Relaxed structures: SrAu2ZnGa

In SrAu2ZnGa, a fraction x of the Ga atoms was replaced by Al. Every composition used one cell of 15 atoms with 3 of these sites, and the atoms and the lattice relaxed.

SrAu2ZnGa (F222), relaxed in r2SCAN (VASP):
{"group": "F222", "cell": {"a": 6.171, "b": 6.211, "c": 11.258}, "sites": [["Au", "8g", 0, 0, 0.3756], ["Ga", "4d", 0.25, 0.25, 0.75], ["Sr", "4a", 0, 0, 0], ["Zn", "4c", 0.25, 0.25, 0.25]]}

SrAu2ZnGa (F222), relaxed in PBEsol (VASP):
{"group": "F222", "cell": {"a": 6.096, "b": 6.127, "c": 11.281}, "sites": [["Au", "8g", 0, 0, 0.3778], ["Ga", "4d", 0.25, 0.25, 0.75], ["Sr", "4a", 0, 0, 0], ["Zn", "4c", 0.25, 0.25, 0.25]]}

Sr3Au6Zn3AlGa2 (F222), relaxed in PBEsol (VASP):
{"group": "F222", "cell": {"a": 6.102, "b": 11.347, "c": 18.229}, "sites": [["Al", "4d", 0.25, 0.25, 0.75], ["Au", "8f", 0, 0.1222, 0], ["Au", "16k", 0.0037, 0.1221, 0.6681], ["Ga", "8h", 0.25, 0.25, 0.0838], ["Sr", "4b", 0, 0, 0.5], ["Sr", "8g", 0, 0, 0.1659], ["Zn", "4c", 0.25, 0.25, 0.25], ["Zn", "8h", 0.25, 0.25, 0.5839]]}

Sr3Au6Zn3Al2Ga (F222), relaxed in PBEsol (VASP):
{"group": "F222", "cell": {"a": 6.08, "b": 11.408, "c": 18.165}, "sites": [["Al", "8h", 0.25, 0.25, 0.5828], ["Au", "8f", 0, 0.122, 0.5], ["Au", "16k", 0.0038, 0.1221, 0.8348], ["Ga", "4c", 0.25, 0.25, 0.25], ["Sr", "4a", 0, 0, 0], ["Sr", "8g", 0, 0, 0.3326], ["Zn", "4d", 0.25, 0.25, 0.75], ["Zn", "8h", 0.25, 0.25, 0.0829]]}

SrAu2ZnAl (F222), relaxed in r2SCAN (VASP):
{"group": "F222", "cell": {"a": 6.102, "b": 6.14, "c": 11.457}, "sites": [["Al", "4d", 0.25, 0.25, 0.75], ["Au", "8g", 0, 0, 0.3756], ["Sr", "4a", 0, 0, 0], ["Zn", "4c", 0.25, 0.25, 0.25]]}

SrAu2ZnAl (F222), relaxed in PBEsol (VASP):
{"group": "F222", "cell": {"a": 6.035, "b": 6.059, "c": 11.465}, "sites": [["Al", "4d", 0.25, 0.25, 0.75], ["Au", "8g", 0, 0, 0.378], ["Sr", "4a", 0, 0, 0], ["Zn", "4c", 0.25, 0.25, 0.25]]}
